Relaxed structures: Mg3Se2Te

In Mg3Se2Te, one Se atom in 16 (site 1 of 2) was replaced by P, As or Sb. All runs used one cell of 48 atoms, in which the atoms and the lattice relaxed.

Mg3Se2Te (Cc), relaxed in PBEsol:
{"group": "Cc", "cell": {"a": 7.466, "b": 12.954, "c": 7.456, "beta": 109.28}, "sites": [["Mg", "4a", 0.0257, 0.2392, 0.5021], ["Mg", "4a", 0.0305, 0.4056, 0.0219], ["Mg", "4a", 0.4996, 0.4176, 0.5002], ["Se", "4a", 0.3923, 0.2543, 0.6342], ["Se", "4a", 0.3945, 0.4175, 0.1333], ["Te", "4a", 0.3929, 0.0858, 0.1305]]}

Mg3Se2Te (Cc), relaxed in r2SCAN:
{"group": "Cc", "cell": {"a": 7.488, "b": 12.985, "c": 7.478, "beta": 109.32}, "sites": [["Mg", "4a", 0.0257, 0.2392, 0.5019], ["Mg", "4a", 0.0306, 0.4057, 0.022], ["Mg", "4a", 0.4996, 0.4176, 0.5003], ["Se", "4a", 0.3925, 0.2542, 0.6339], ["Se", "4a", 0.3942, 0.4174, 0.1333], ["Te", "4a", 0.393, 0.0859, 0.1308]]}

P substituting for Se (site 1 of 2) in Mg3Se2Te (Cc), 1 in 16, spin-polarized, relaxed in HSE06:
48
Lattice="6.1284 6.5277 -6.9987 6.1314 -6.5346 -7.0023 -8.777 -6.5311 -7.1193" pbc="T T T"
Mg 2.528 -3.428 -17.698
Mg 2.245 -7.627 -17.596
Se 1.184 -5.439 -16.7
P 4.873 -3.237 -16.668
Mg -2.626 -11.997 -14.132
Mg 1.096 -5.45 -14.105
Mg -2.456 -3.133 -14.1
Mg 5.138 -3.094 -14.089
Mg 1.251 -9.656 -14.023
Mg -2.453 -7.747 -13.976
Mg 1.274 -1.228 -13.928
Mg 8.731 -1.211 -13.891
Te 3.735 -5.364 -13.209
Se -0.034 -3.32 -13.169
Se 3.731 -1.098 -13.153
Se -0.027 -7.589 -13.123
Se 7.49 -3.319 -13.073
Se 11.164 -1.083 -13.07
Mg 0.071 -3.415 -10.58
Mg 3.606 -1.079 -10.56
Mg -0.239 -7.56 -10.51
Mg 7.51 -3.407 -10.479
Mg 3.752 3.117 -10.497
Mg -3.71 -5.297 -10.427
Mg 3.779 -5.316 -10.431
Mg 7.511 1.241 -10.366
Mg -0.036 1.148 -10.308
Te -4.932 -7.691 -9.694
Te 2.437 -7.649 -9.654
Se 6.222 -5.479 -9.605
Se -1.272 -5.396 -9.615
Se -5.002 -3.216 -9.623
Se 2.486 -3.223 -9.647
Te -1.284 -1.204 -9.632
Te 6.22 -1.108 -9.614
Se 2.463 1.052 -9.608
Se 6.186 3.314 -9.576
Mg 2.581 -3.13 -7.054
Mg -1.332 -5.434 -7.031
Mg 2.424 1.06 -7.021
Mg -1.155 -1.234 -6.878
Se 5.006 -3.319 -6.15
Te -6.165 -5.413 -6.111
Te 1.295 -5.403 -6.126
Se -2.46 -3.313 -6.088
Se 1.299 -1.089 -6.103
Te 5.031 1.117 -6.069
Mg 1.218 -1.101 -3.511

P substituting for Se (site 1 of 2) in Mg3Se2Te (Cc), 1 in 16, spin-polarized, relaxed in PBEsol:
48
Lattice="6.1105 6.5005 -6.9454 6.1147 -6.5197 -6.9593 -8.7701 -6.5149 -7.0917" pbc="T T T"
Mg 2.227 -7.608 -17.496
Mg 2.51 -3.437 -17.532
Se 1.141 -5.447 -16.6
P 4.836 -3.284 -16.574
Mg -2.646 -11.951 -14.051
Mg 1.063 -5.452 -14.022
Mg -2.464 -3.129 -14.019
Mg 5.111 -3.071 -14.047
Mg 1.238 -9.624 -13.947
Mg -2.464 -7.745 -13.88
Mg 1.259 -1.243 -13.83
Mg 8.709 -1.215 -13.81
Te 3.711 -5.352 -13.159
Se -0.053 -3.326 -13.09
Se 3.709 -1.103 -13.07
Se -0.042 -7.58 -13.039
Se 7.454 -3.313 -13.005
Se 11.134 -1.085 -12.986
Mg 0.061 -3.436 -10.513
Mg 3.599 -1.09 -10.491
Mg -0.256 -7.612 -10.432
Mg -3.706 -5.285 -10.366
Mg 3.776 -5.284 -10.375
Mg 7.499 -3.401 -10.42
Mg 3.742 3.101 -10.431
Mg 7.475 1.226 -10.294
Mg -0.018 1.163 -10.231
Te -4.956 -7.658 -9.641
Te 2.436 -7.616 -9.626
Se -1.272 -5.418 -9.57
Se -5 -3.208 -9.578
Se 2.469 -3.219 -9.587
Te -1.279 -1.206 -9.605
Se 2.472 1.036 -9.552
Se 6.204 -5.458 -9.545
Te 6.201 -1.123 -9.542
Se 6.162 3.299 -9.511
Mg -1.343 -5.421 -7
Mg 2.573 -3.121 -7.001
Mg 2.416 1.059 -6.978
Mg -1.156 -1.236 -6.855
Te -6.163 -5.394 -6.095
Te 1.28 -5.394 -6.102
Se -2.464 -3.303 -6.066
Se 4.977 -3.312 -6.074
Se 1.287 -1.083 -6.071
Te 5.016 1.109 -6.029
Mg 1.202 -1.093 -3.492

P substituting for Se (site 1 of 2) in Mg3Se2Te (Cc), 1 in 16, spin-polarized, relaxed in r2SCAN:
48
Lattice="6.1314 6.5187 -6.9892 6.136 -6.5318 -6.997 -8.7787 -6.5264 -7.1114" pbc="T T T"
Mg 2.53 -3.432 -17.658
Mg 2.253 -7.623 -17.579
Se 1.179 -5.445 -16.679
P 4.873 -3.258 -16.653
Mg -2.628 -11.984 -14.115
Mg 1.091 -5.453 -14.088
Mg -2.453 -3.131 -14.084
Mg 5.139 -3.086 -14.085
Mg 1.258 -9.647 -14.013
Mg -2.454 -7.749 -13.953
Mg 1.277 -1.235 -13.905
Mg 8.739 -1.215 -13.877
Te 3.737 -5.363 -13.203
Se -0.033 -3.325 -13.153
Se -0.027 -7.591 -13.106
Se 7.491 -3.319 -13.065
Se 3.733 -1.099 -13.136
Se 11.171 -1.085 -13.058
Mg 0.074 -3.424 -10.566
Mg -0.235 -7.578 -10.493
Mg 7.521 -3.409 -10.473
Mg 3.612 -1.084 -10.546
Mg 3.761 3.109 -10.488
Mg -3.704 -5.294 -10.413
Mg 3.788 -5.305 -10.421
Mg 7.512 1.234 -10.353
Mg -0.02 1.152 -10.293
Te -4.942 -7.68 -9.68
Te 2.448 -7.643 -9.653
Se 6.227 -5.474 -9.596
Se -1.266 -5.406 -9.608
Se -4.999 -3.214 -9.616
Se 2.488 -3.222 -9.636
Te -1.276 -1.205 -9.63
Te 6.226 -1.117 -9.6
Se 2.475 1.046 -9.597
Se 6.19 3.308 -9.566
Mg -1.332 -5.43 -7.027
Mg 2.585 -3.126 -7.043
Mg 2.426 1.06 -7.013
Mg -1.152 -1.237 -6.876
Te -6.166 -5.406 -6.109
Te 1.295 -5.4 -6.122
Se -2.459 -3.311 -6.086
Se 5.004 -3.318 -6.131
Se 1.299 -1.087 -6.098
Te 5.033 1.116 -6.062
Mg 1.214 -1.098 -3.509

As substituting for Se (site 1 of 2) in Mg3Se2Te (Cc), 1 in 16, spin-polarized, relaxed in HSE06:
48
Lattice="6.1415 6.5424 -7.0123 6.1382 -6.5361 -7.0093 -8.7909 -6.5398 -7.123" pbc="T T T"
Mg 2.47 -3.432 -17.754
Mg 2.245 -7.63 -17.616
Se 1.167 -5.447 -16.727
As 4.874 -3.206 -16.699
Mg -2.632 -12.011 -14.142
Mg 1.103 -5.439 -14.132
Mg -2.459 -3.133 -14.117
Mg 1.258 -9.66 -14.033
Mg -2.454 -7.753 -13.987
Mg 5.153 -3.098 -14.048
Mg 1.28 -1.223 -13.951
Mg 8.746 -1.201 -13.905
Se -0.019 -7.58 -13.158
Te 3.735 -5.369 -13.207
Se -0.033 -3.313 -13.189
Se 3.735 -1.086 -13.161
Se 7.518 -3.315 -13.071
Se 11.183 -1.073 -13.087
Mg 0.07 -3.405 -10.598
Mg 3.616 -1.076 -10.568
Mg -0.204 -7.508 -10.547
Mg 7.533 -3.407 -10.478
Mg 3.76 3.129 -10.512
Mg -3.712 -5.304 -10.44
Mg 3.789 -5.314 -10.431
Mg 7.507 1.243 -10.382
Mg -0.009 1.108 -10.334
Te -4.95 -7.694 -9.705
Te 2.456 -7.646 -9.656
Se 2.485 -3.219 -9.664
Se 6.234 -5.476 -9.612
Se -1.273 -5.378 -9.625
Se -4.999 -3.221 -9.628
Te -1.293 -1.209 -9.635
Te 6.23 -1.11 -9.624
Se 2.481 1.057 -9.614
Se 6.196 3.325 -9.591
Mg 2.57 -3.13 -7.072
Mg -1.334 -5.441 -7.038
Mg 2.431 1.063 -7.024
Mg -1.159 -1.233 -6.877
Se 5 -3.318 -6.185
Te -6.171 -5.42 -6.121
Te 1.293 -5.407 -6.131
Se -2.461 -3.318 -6.09
Se 1.298 -1.087 -6.109
Te 5.043 1.123 -6.08
Mg 1.213 -1.1 -3.515

As substituting for Se (site 1 of 2) in Mg3Se2Te (Cc), 1 in 16, spin-polarized, relaxed in PBEsol:
48
Lattice="6.1103 6.52 -6.9726 6.1109 -6.5237 -6.9754 -8.7672 -6.523 -7.1062" pbc="T T T"
Mg 2.457 -3.435 -17.652
Mg 2.217 -7.615 -17.544
Se 1.139 -5.443 -16.657
As 4.835 -3.235 -16.615
Mg -2.64 -11.976 -14.089
Mg 1.078 -5.432 -14.075
Mg -2.465 -3.126 -14.06
Mg 1.242 -9.632 -13.976
Mg 5.121 -3.073 -14.012
Mg -2.458 -7.742 -13.924
Mg 1.262 -1.23 -13.882
Mg 8.703 -1.207 -13.841
Te 3.71 -5.353 -13.168
Se -0.03 -7.564 -13.099
Se -0.05 -3.314 -13.134
Se 3.706 -1.085 -13.097
Se 7.475 -3.312 -13.011
Se 11.132 -1.076 -13.021
Mg 0.06 -3.414 -10.554
Mg -0.233 -7.529 -10.498
Mg 3.595 -1.082 -10.516
Mg 3.736 3.112 -10.462
Mg -3.708 -5.287 -10.397
Mg 3.768 -5.297 -10.392
Mg 7.498 -3.406 -10.429
Mg -0.011 1.116 -10.282
Mg 7.464 1.235 -10.329
Te -4.946 -7.671 -9.67
Te 2.435 -7.629 -9.63
Se 6.203 -5.47 -9.568
Se -1.277 -5.381 -9.588
Se -4.994 -3.211 -9.592
Se 2.465 -3.217 -9.622
Te -1.296 -1.213 -9.61
Te 6.199 -1.117 -9.573
Se 2.472 1.044 -9.569
Se 6.159 3.312 -9.541
Mg -1.34 -5.426 -7.013
Mg 2.556 -3.123 -7.038
Mg 2.415 1.06 -6.991
Mg -1.161 -1.232 -6.858
Te -6.156 -5.402 -6.11
Te 1.281 -5.397 -6.111
Se -2.46 -3.308 -6.069
Se 4.971 -3.312 -6.14
Se 1.288 -1.084 -6.084
Te 5.019 1.116 -6.047
Mg 1.202 -1.1 -3.501

As substituting for Se (site 1 of 2) in Mg3Se2Te (Cc), 1 in 16, spin-polarized, relaxed in r2SCAN:
48
Lattice="6.1407 6.5335 -7.0047 6.1397 -6.5339 -7.0058 -8.7875 -6.535 -7.1172" pbc="T T T"
Mg 2.477 -3.435 -17.726
Mg 2.252 -7.627 -17.604
Se 1.168 -5.451 -16.712
As 4.875 -3.225 -16.683
Mg -2.631 -12 -14.131
Mg 1.101 -5.441 -14.12
Mg -2.455 -3.131 -14.105
Mg 1.263 -9.651 -14.028
Mg -2.452 -7.752 -13.972
Mg 5.152 -3.09 -14.047
Mg 1.282 -1.229 -13.934
Mg 8.747 -1.206 -13.892
Te 3.737 -5.366 -13.202
Se -0.031 -3.317 -13.177
Se -0.018 -7.58 -13.145
Se 7.515 -3.317 -13.064
Se 3.735 -1.087 -13.148
Se 11.184 -1.076 -13.078
Mg 0.073 -3.413 -10.587
Mg 3.617 -1.08 -10.558
Mg -0.206 -7.524 -10.535
Mg 7.536 -3.41 -10.474
Mg 3.766 3.12 -10.504
Mg -3.706 -5.3 -10.429
Mg 3.792 -5.309 -10.424
Mg 7.508 1.237 -10.372
Mg 0.001 1.116 -10.324
Te -4.951 -7.687 -9.695
Te 2.46 -7.645 -9.653
Se 2.486 -3.22 -9.655
Se 6.235 -5.475 -9.605
Se -1.269 -5.385 -9.619
Se -4.996 -3.218 -9.623
Te -1.284 -1.21 -9.634
Te 6.231 -1.117 -9.615
Se 2.488 1.051 -9.605
Se 6.197 3.318 -9.583
Mg 2.574 -3.127 -7.064
Mg -1.335 -5.437 -7.035
Mg 2.43 1.062 -7.018
Mg -1.156 -1.235 -6.877
Se 4.999 -3.318 -6.172
Te -6.168 -5.413 -6.12
Te 1.292 -5.403 -6.129
Se -2.46 -3.315 -6.088
Se 1.298 -1.086 -6.105
Te 5.042 1.121 -6.074
Mg 1.21 -1.099 -3.514

Sb substituting for Se (site 1 of 2) in Mg3Se2Te (Cc), 1 in 16, spin-polarized, relaxed in HSE06:
48
Lattice="6.206 6.5773 -7.0907 6.1433 -6.5139 -7.0883 -8.7959 -6.5868 -7.1365" pbc="T T T"
Mg 2.432 -3.544 -17.968
Mg 2.292 -7.666 -17.769
Se 1.176 -5.506 -16.869
Sb 4.917 -3.006 -16.761
Mg 1.158 -5.415 -14.271
Mg -2.422 -3.165 -14.219
Mg -2.432 -7.789 -14.07
Mg 1.346 -1.237 -14.08
Mg 5.117 -3.089 -13.988
Mg 8.782 -1.187 -14.025
Se 0.035 -7.558 -13.347
Se 0.009 -3.306 -13.291
Te 3.74 -5.394 -13.226
Se 3.753 -1.015 -13.191
Se 11.238 -1.039 -13.23
Se 7.551 -3.285 -13.145
Mg -0.062 -7.381 -10.757
Mg 0.096 -3.358 -10.685
Mg 7.585 -3.389 -10.56
Mg 3.624 -1.027 -10.608
Mg 3.831 3.162 -10.619
Mg -3.655 -5.354 -10.53
Mg 3.832 -5.3 -10.47
Mg 0.047 1.083 -10.541
Mg 7.52 1.235 -10.495
Te -4.877 -7.766 -9.769
Te 2.521 -7.626 -9.699
Se 6.295 -5.47 -9.703
Se -1.221 -5.336 -9.705
Se -4.943 -3.278 -9.686
Se 2.508 -3.195 -9.734
Te -1.256 -1.167 -9.683
Te 6.248 -1.105 -9.7
Se 2.495 1.124 -9.677
Se 6.272 3.349 -9.689
Mg -1.327 -5.468 -7.105
Mg 6.157 -5.483 -7.116
Mg -4.844 -3.149 -7.082
Mg 2.561 -3.135 -7.144
Mg 2.433 1.086 -7.074
Mg -1.137 -1.234 -6.909
Se 5.003 -3.321 -6.293
Te -6.164 -5.459 -6.218
Te 1.29 -5.412 -6.172
Te 5.068 1.138 -6.16
Se -2.435 -3.334 -6.129
Se 1.326 -1.083 -6.148
Mg 1.252 -1.12 -3.546

Sb substituting for Se (site 1 of 2) in Mg3Se2Te (Cc), 1 in 16, spin-polarized, relaxed in PBEsol:
48
Lattice="6.1896 6.5595 -7.0722 6.1044 -6.4842 -7.0782 -8.7617 -6.5827 -7.1212" pbc="T T T"
Mg 2.435 -3.595 -17.94
Mg 2.278 -7.665 -17.736
Se 1.158 -5.52 -16.833
Sb 4.85 -2.943 -16.715
Mg 1.155 -5.398 -14.249
Mg -2.412 -3.173 -14.19
Mg -2.427 -7.786 -14.031
Mg 5.065 -3.061 -13.96
Mg 1.345 -1.243 -14.039
Mg 8.737 -1.187 -13.992
Se 0.035 -7.533 -13.332
Se 0.006 -3.303 -13.263
Te 3.72 -5.376 -13.193
Se 11.187 -1.03 -13.202
Se 7.496 -3.268 -13.115
Se 3.733 -0.993 -13.14
Mg -0.065 -7.356 -10.756
Mg 0.097 -3.335 -10.667
Mg 3.588 -1.008 -10.569
Mg 3.825 3.149 -10.596
Mg -3.632 -5.353 -10.512
Mg 7.543 -3.377 -10.54
Mg 0.022 1.147 -10.518
Mg 7.477 1.223 -10.471
Mg 3.816 -5.284 -10.445
Te -4.818 -7.777 -9.745
Te 2.5 -7.601 -9.678
Se 6.276 -5.466 -9.69
Se -1.208 -5.311 -9.687
Se -4.92 -3.292 -9.663
Se 2.496 -3.184 -9.716
Te -1.238 -1.14 -9.662
Te 6.208 -1.106 -9.671
Se 2.47 1.139 -9.651
Se 6.255 3.341 -9.665
Mg -1.328 -5.457 -7.099
Mg 6.12 -5.47 -7.114
Mg -4.817 -3.149 -7.07
Mg 2.542 -3.128 -7.136
Mg 2.413 1.087 -7.061
Mg -1.126 -1.237 -6.893
Se 4.974 -3.317 -6.29
Te -6.14 -5.449 -6.213
Te 1.277 -5.396 -6.16
Te 5.043 1.135 -6.15
Se -2.42 -3.329 -6.115
Se 1.33 -1.081 -6.132
Mg 1.27 -1.136 -3.543

Sb substituting for Se (site 1 of 2) in Mg3Se2Te (Cc), 1 in 16, spin-polarized, relaxed in r2SCAN:
48
Lattice="6.1989 6.5734 -7.0831 6.1438 -6.5117 -7.0755 -8.7944 -6.5758 -7.1298" pbc="T T T"
Mg 2.424 -3.521 -17.946
Mg 2.287 -7.651 -17.745
Se 1.171 -5.49 -16.85
Sb 4.912 -3.016 -16.756
Mg 1.154 -5.406 -14.256
Mg -2.424 -3.153 -14.202
Mg -2.431 -7.78 -14.052
Mg 1.339 -1.229 -14.057
Mg 5.127 -3.087 -13.981
Mg 8.779 -1.187 -14.005
Se 0.035 -7.547 -13.329
Se 0.005 -3.3 -13.276
Te 3.739 -5.386 -13.213
Se 3.752 -1.019 -13.183
Se 11.233 -1.038 -13.21
Se 7.553 -3.285 -13.127
Mg -0.068 -7.374 -10.74
Mg 0.095 -3.358 -10.674
Mg 3.625 -1.031 -10.601
Mg 3.826 3.156 -10.606
Mg -3.658 -5.34 -10.513
Mg 3.829 -5.294 -10.456
Mg 7.585 -3.39 -10.545
Mg 0.048 1.085 -10.509
Mg 7.515 1.239 -10.48
Te -4.893 -7.747 -9.754
Te 2.519 -7.624 -9.688
Se 6.29 -5.466 -9.686
Se -1.225 -5.331 -9.692
Se -4.946 -3.265 -9.674
Se 2.504 -3.192 -9.724
Te -1.261 -1.171 -9.674
Te 6.248 -1.106 -9.689
Se 2.5 1.115 -9.665
Se 6.263 3.349 -9.676
Mg -1.328 -5.463 -7.096
Mg 6.156 -5.477 -7.1
Mg -4.844 -3.14 -7.072
Mg 2.559 -3.129 -7.136
Mg 2.435 1.084 -7.066
Mg -1.141 -1.233 -6.901
Se 4.998 -3.317 -6.286
Te -6.164 -5.447 -6.2
Te 1.29 -5.407 -6.165
Se -2.436 -3.332 -6.12
Se 1.321 -1.08 -6.141
Te 5.069 1.138 -6.149
Mg 1.24 -1.117 -3.543
